Crystal record: WNi2Ga (P4/mmm)

This crystal was derived from MoNi2Zn (P4/mmm) by replacing Zn by Ga, then replacing Mo by W.

How was it computed?
r2SCAN: meta-GGA DFT (VASP), gave the structure
HSE06: hybrid DFT (VASP), at the r2SCAN geometry
PBEsol: plane-wave DFT (VASP), relaxed for itself

Computing times, on virtual CPUs of a shared Intel Xeon server
Method | k-points | One run
r2SCAN (VASP) | 14×14×5 | not given
r2SCAN (GPAW) | 14×14×5 | 2 min on 4 CPUs
PBEsol (VASP) | 14×14×5 | not given
MS0 (VASP) | 14×14×5 | not given
MS2 (VASP) | 14×14×5 | not given
HSE06 (VASP) | 14×14×6 | not given
RPA@r2SCAN (VASP) | n/a | not given
One run is the wall time to compute the 4-atom cell from scratch, at fixed geometry with those k-points, plus any analysis of its bands, orbitals and charges, which differs between methods. HSE06 (VASP) takes its exact exchange from every second k-point along each axis. The RPA's time for a cell covers about twenty starts of its program, on the primitive cell and several k-meshes, which count as one run.

The properties listed below are for a state with no moment on Ni. HSE06 tends to make a metal's bands too wide and its moments too large, so a GGA is often nearer to measurement. The density of states is a broadened average over interpolated bands, and can be 20% or more from the value at the Fermi level itself.

Where are the atoms?
{"space_group": "P4/mmm (No. 123)", "abc_angstrom": [2.696, 2.696, 6.866], "angles": [90, 90, 90], "sites": [["Ni", "2h", 0.5, 0.5, 0.2672], ["Ga", "1b", 0, 0, 0.5], ["W", "1a", 0, 0, 0]]}

What is known of its stability?
At 0 K, PBEsol finds no imaginary vibration at the zone centre. The RPA's numerical error is about 5 meV per atom in a crystal with a clear gap and 15 in one without, or at times three times that, so it doesn't resolve smaller differences. Its formation energies count from magnetic elements whose own energies can be 0.1 to 0.2 eV per atom off. In RPA@r2SCAN (VASP), at the r2SCAN geometry, this crystal's formation energy from the elements is −0.126 eV/atom.

What does the calculation predict?
Formation energy (eV/atom): r2SCAN gives −0.138, PBEsol gives −0.196
Volume per atom (Å³): r2SCAN gives 12.48, PBEsol gives 12.37
Bulk modulus (GPa): r2SCAN gives 223, PBEsol gives 224
Density of states at E_F (states/eV per atom): r2SCAN gives 0.81, HSE06 gives 0.57, PBEsol gives 0.83
Shear modulus (GPa): r2SCAN gives 87, PBEsol gives 89
Debye temperature from elasticity (K): r2SCAN gives 383, PBEsol gives 385

It has no band gap in r2SCAN, and the states at the Fermi level are mainly Ni d and W d. It has none in HSE06 either.